Magnetic moments of Sr2InFeO5 (Ima2)

The starting structure is that of Ba2In2O5 (Ima2), with the In on one of its sites replaced by Fe, and Ba replaced by Sr.

VASP relaxed the atoms and the lattice in PBE+U, with PBE PAW potentials (O, Fe_pv, Sr_sv, In_d), a 520 eV cutoff, Gaussian smearing of 0.05 eV, U = 5.3 eV on Fe d and 4×4×4 k-points along the computed cell's own vectors. r2SCAN was run once at that geometry, with no U, from the same starting spins. The spins are collinear and spin–orbit coupling is left out, so no moment has an orbital part. An atom's moment is the part within a sphere round it, so the atoms' moments needn't add up to the cell's. In a test, such moments on V to Ni lay typically 0.2 to 0.4 μB from measured ordered moments. In a test, a search of spin orders like the one below ended with antiparallel spins for three in four known antiferromagnets, and with parallel ones for seven in eight ferromagnets.

Computing times, on virtual CPUs of a shared Intel Xeon server
Method | k-points | Work | Runs | Total CPU time
PBE+U (VASP) | 4×4×4 | 1 cell of 18 atoms, relaxed | 5 | 72 min
r2SCAN (VASP) | 4×4×4 | 1 cell of 18 atoms, fixed geometry | 1 | 53 min
A total includes any relaxation, mostly from another method's geometry, and further runs for band edges, spin states, other properties or references, whose cells and meshes can differ.

The PBE+U formation energy is against the pure elements, each relaxed by the same method but with no U on Fe. It includes the fitted corrections of Wang et al. (2021) that the Materials Project uses: −0.687 eV for each O and −2.256 eV for each Fe. In a test on known compounds, such values lay typically 0.05 eV per atom from measured enthalpies, and over 0.18 in one case of ten. It doesn't show whether the crystal is stable against other compounds.

The crystal is orthorhombic (Ima2). Its 18-atom cell in JSON:
{"lattice_angstrom": [[0.0, 0.0, 5.589], [0.0, 5.7123, 0.0], [-8.2668, 2.8562, 2.7945]], "species": ["O", "O", "O", "O", "O", "O", "O", "O", "O", "O", "Fe", "Fe", "Sr", "Sr", "Sr", "Sr", "In", "In"], "fractional": [[0.8547, 0.3384, 0.5], [0.3547, 0.6616, 0.5], [0.6838, 0.6769, 0.7356], [0.4194, 0.3231, 0.2644], [0.1838, 0.0875, 0.7356], [0.9194, 0.9125, 0.2644], [0.7753, 0.7457, 0.0131], [0.7884, 0.2543, 0.9869], [0.2884, 0.2588, 0.9869], [0.2753, 0.7412, 0.0131], [0.5328, 0.5, 0.0], [0.0328, 0.0, 0.0], [0.1318, 0.6203, 0.7916], [0.9235, 0.3797, 0.2084], [0.6318, 0.0881, 0.7916], [0.4235, 0.9119, 0.2084], [0.237, 0.3066, 0.5], [0.737, 0.6934, 0.5]]}

Spin moments in μB, in the same order of atoms:
PBE+U: 0.00 0.00 0.04 0.04 −0.04 −0.04 0.00 0.00 0.00 0.00 4.21 −4.21 0.00 0.00 0.00 0.00 0.00 0.00
r2SCAN: 0.00 0.00 0.04 0.04 −0.04 −0.04 −0.01 −0.01 0.01 0.01 3.99 −3.99 0.00 0.00 0.00 0.00 0.00 0.00

Property | Method and value
Net spin moment of the 18-atom cell | PBE+U gives 0.00 μB, r2SCAN gives 0.00 μB
Formation energy | PBE+U gives −2.446 eV/atom
Volume | PBE+U gives 14.66 Å³ per atom

In PBE+U the state given has antiparallel spins that cancel, and a gap at the computed k-points. Its spins started with sizes of 5 μB on Fe. The crystal was first relaxed from a start with parallel spins, and one other pattern of signs was then tried at that geometry. That lay 168 meV per atom of Fe below the first state, so it was relaxed in its turn and is the one given. The first had parallel spins, with a net moment of 9.98 μB for this cell. An order that wasn't tried may lie lower. The relaxation kept the symmetry of the atoms and their starting spins. Any distortions of under 0.02 Å were then averaged out.